Relaxed structures: Zr2WMo3

In Zr2WMo3, a fraction x of the Mo atoms was replaced by Cr. Every composition used one cell of 6 atoms with 3 of these sites, and the atoms and the lattice relaxed.

Zr2WMo3 (R-3m), relaxed in PBEsol (VASP):
{"group": "R-3m", "cell": {"a": 5.324, "c": 13.143}, "sites": [["Mo", "9d", 0, 0.5, 0.5], ["W", "3a", 0, 0, 0], ["Zr", "6c", 0, 0, 0.3751]]}

Zr2WMo3 (R-3m), relaxed in TM (VASP):
{"group": "R-3m", "cell": {"a": 5.352, "c": 13.211}, "sites": [["Mo", "9d", 0, 0.5, 0.5], ["W", "3a", 0, 0, 0], ["Zr", "6c", 0, 0, 0.375]]}

Zr2WCrMo2 (C2/m), relaxed in PBEsol (VASP) (doubtful: the result may have an error that comes from the set-up or the analysis):
{"group": "C2/m", "cell": {"a": 8.98, "b": 5.281, "c": 5.226, "beta": 124.01}, "sites": [["Cr", "2c", 0, 0, 0.5], ["Mo", "4f", 0.25, 0.25, 0.5], ["W", "2a", 0, 0, 0], ["Zr", "4i", 0.1255, 0.5, 0.874]]}

Zr2WCrMo2 (C2/m), relaxed in TM (VASP) (doubtful: the result may have an error that comes from the set-up or the analysis):
{"group": "C2/m", "cell": {"a": 9.009, "b": 5.313, "c": 5.246, "beta": 123.87}, "sites": [["Cr", "2c", 0, 0, 0.5], ["Mo", "4f", 0.25, 0.25, 0.5], ["W", "2a", 0, 0, 0], ["Zr", "4i", 0.1256, 0.5, 0.8741]]}

Zr2WCr2Mo (C2/m), relaxed in TM (VASP) (doubtful: the result may have an error that comes from the set-up or the analysis):
{"group": "C2/m", "cell": {"a": 8.992, "b": 5.144, "c": 5.291, "beta": 125.79}, "sites": [["Cr", "4f", 0.25, 0.25, 0.5], ["Mo", "2c", 0, 0, 0.5], ["W", "2a", 0, 0, 0], ["Zr", "4i", 0.1227, 0.5, 0.8725]]}

Zr2WCr3 (R-3m), relaxed in PBEsol (VASP):
{"group": "R-3m", "cell": {"a": 5.066, "c": 12.56}, "sites": [["Cr", "9d", 0, 0.5, 0.5], ["W", "3a", 0, 0, 0], ["Zr", "6c", 0, 0, 0.3762]]}

Zr2WCr3 (R-3m), relaxed in TM (VASP):
{"group": "R-3m", "cell": {"a": 5.082, "c": 12.634}, "sites": [["Cr", "9d", 0, 0.5, 0.5], ["W", "3a", 0, 0, 0], ["Zr", "6c", 0, 0, 0.3763]]}
